Relaxed structures: Pt2NiCu5

One point defect at a time was put into Pt2NiCu5: Cu vacancy (site 3 of 4); Cu vacancy (site 4 of 4); Cu-on-Pt antisite. The perfect cell has 32 atoms. Its lattice was held, and the atoms relaxed.

Pt2NiCu5 (Pmmm), relaxed in r2SCAN:
{"group": "Pmmm", "cell": {"a": 3.657, "b": 3.694, "c": 7.319}, "sites": [["Cu", "1d", 0.5, 0, 0.5], ["Cu", "1e", 0, 0.5, 0], ["Cu", "1g", 0, 0.5, 0.5], ["Cu", "2t", 0.5, 0.5, 0.2471], ["Ni", "1b", 0.5, 0, 0], ["Pt", "2q", 0, 0, 0.2484]]}

Pt2NiCu5 (Pmmm), relaxed in PBEsol:
{"group": "Pmmm", "cell": {"a": 3.645, "b": 3.672, "c": 7.29}, "sites": [["Cu", "1d", 0.5, 0, 0.5], ["Cu", "1e", 0, 0.5, 0], ["Cu", "1g", 0, 0.5, 0.5], ["Cu", "2t", 0.5, 0.5, 0.2471], ["Ni", "1b", 0.5, 0, 0], ["Pt", "2q", 0, 0, 0.2486]]}

A neutral Cu vacancy (site 3 of 4) in Pt2NiCu5 (Pmmm), 32-atom cell, relaxed in r2SCAN:
{"group": "Fmmm", "cell": {"a": 7.388, "b": 14.629, "c": 14.639}, "sites": [["Cu", "4b", 0, 0, 0.5], ["Cu", "8c", 0, 0.25, 0.25], ["Cu", "8h", 0, 0.2488, 0], ["Cu", "8i", 0, 0, 0.2506], ["Cu", "16m", 0, 0.1243, 0.1263], ["Cu", "16m", 0, 0.1246, 0.3747], ["Cu", "16o", 0.2472, 0.1237, 0], ["Ni", "16k", 0.25, 0.125, 0.25], ["Pt", "16j", 0.25, 0.25, 0.1254], ["Pt", "16n", 0.2471, 0, 0.1249]]}

A neutral Cu vacancy (site 3 of 4) in Pt2NiCu5 (Pmmm), 32-atom cell, relaxed in PBEsol:
{"group": "Fmmm", "cell": {"a": 7.344, "b": 14.579, "c": 14.581}, "sites": [["Cu", "4b", 0, 0, 0.5], ["Cu", "8c", 0, 0.25, 0.25], ["Cu", "8h", 0, 0.2493, 0], ["Cu", "8i", 0, 0, 0.2508], ["Cu", "16m", 0, 0.1244, 0.1262], ["Cu", "16m", 0, 0.1245, 0.3746], ["Cu", "16o", 0.2468, 0.1239, 0], ["Ni", "16k", 0.25, 0.1248, 0.25], ["Pt", "16j", 0.25, 0.25, 0.1254], ["Pt", "16n", 0.2465, 0, 0.1244]]}

A neutral Cu vacancy (site 4 of 4) in Pt2NiCu5 (Pmmm), 32-atom cell, relaxed in r2SCAN:
{"group": "Fmmm", "cell": {"a": 7.388, "b": 14.629, "c": 14.639}, "sites": [["Cu", "4a", 0, 0, 0], ["Cu", "8h", 0, 0.2495, 0.5], ["Cu", "16j", 0.25, 0.25, 0.1257], ["Cu", "16k", 0.25, 0.1246, 0.25], ["Cu", "16n", 0.2483, 0, 0.3743], ["Cu", "16o", 0.2473, 0.1234, 0.5], ["Ni", "8c", 0, 0.25, 0.25], ["Ni", "8i", 0, 0, 0.2504], ["Pt", "16m", 0, 0.1237, 0.3751], ["Pt", "16m", 0, 0.1246, 0.1253]]}

A neutral Cu vacancy (site 4 of 4) in Pt2NiCu5 (Pmmm), 32-atom cell, relaxed in PBEsol:
{"group": "Fmmm", "cell": {"a": 7.344, "b": 14.579, "c": 14.581}, "sites": [["Cu", "4a", 0, 0, 0], ["Cu", "8h", 0, 0.2496, 0.5], ["Cu", "16j", 0.25, 0.25, 0.1258], ["Cu", "16k", 0.25, 0.1247, 0.25], ["Cu", "16n", 0.2484, 0, 0.3744], ["Cu", "16o", 0.2474, 0.1234, 0.5], ["Ni", "8c", 0, 0.25, 0.25], ["Ni", "8i", 0, 0, 0.2505], ["Pt", "16m", 0, 0.1236, 0.3754], ["Pt", "16m", 0, 0.1246, 0.1252]]}

A neutral Cu-on-Pt antisite in Pt2NiCu5 (Pmmm), 32-atom cell, relaxed in r2SCAN:
{"group": "Fmm2", "cell": {"a": 7.388, "b": 14.629, "c": 14.639}, "sites": [["Cu", "4a", 0, 0, 0.6239], ["Cu", "8b", 0.25, 0.25, 0.0002], ["Cu", "8b", 0.25, 0.25, 0.2497], ["Cu", "8c", 0, 0.1232, 0.7481], ["Cu", "8c", 0, 0.1248, 0.2498], ["Cu", "8d", 0.2458, 0, 0.5018], ["Cu", "8d", 0.2466, 0, 0.7486], ["Cu", "16e", 0.2461, 0.1234, 0.6233], ["Cu", "16e", 0.2497, 0.1248, 0.3766], ["Ni", "8c", 0, 0.1236, 0.5015], ["Ni", "8c", 0, 0.1245, 0.0004], ["Pt", "4a", 0, 0, 0.1245], ["Pt", "4a", 0, 0, 0.376], ["Pt", "4a", 0, 0, 0.8759], ["Pt", "8c", 0, 0.2497, 0.8757], ["Pt", "8c", 0, 0.2499, 0.1242]]}

A neutral Cu-on-Pt antisite in Pt2NiCu5 (Pmmm), 32-atom cell, relaxed in PBEsol:
{"group": "Fmm2", "cell": {"a": 7.344, "b": 14.579, "c": 14.581}, "sites": [["Cu", "4a", 0, 0, 0.6241], ["Cu", "8b", 0.25, 0.25, 0.0002], ["Cu", "8b", 0.25, 0.25, 0.2497], ["Cu", "8c", 0, 0.1233, 0.7482], ["Cu", "8c", 0, 0.1248, 0.2498], ["Cu", "8d", 0.246, 0, 0.5017], ["Cu", "8d", 0.2467, 0, 0.7486], ["Cu", "16e", 0.2463, 0.1235, 0.6234], ["Cu", "16e", 0.2499, 0.1248, 0.3765], ["Ni", "8c", 0, 0.1236, 0.5014], ["Ni", "8c", 0, 0.1246, 0.0004], ["Pt", "4a", 0, 0, 0.1246], ["Pt", "4a", 0, 0, 0.3759], ["Pt", "4a", 0, 0, 0.8759], ["Pt", "8c", 0, 0.2498, 0.8756], ["Pt", "8c", 0, 0.2499, 0.1243]]}
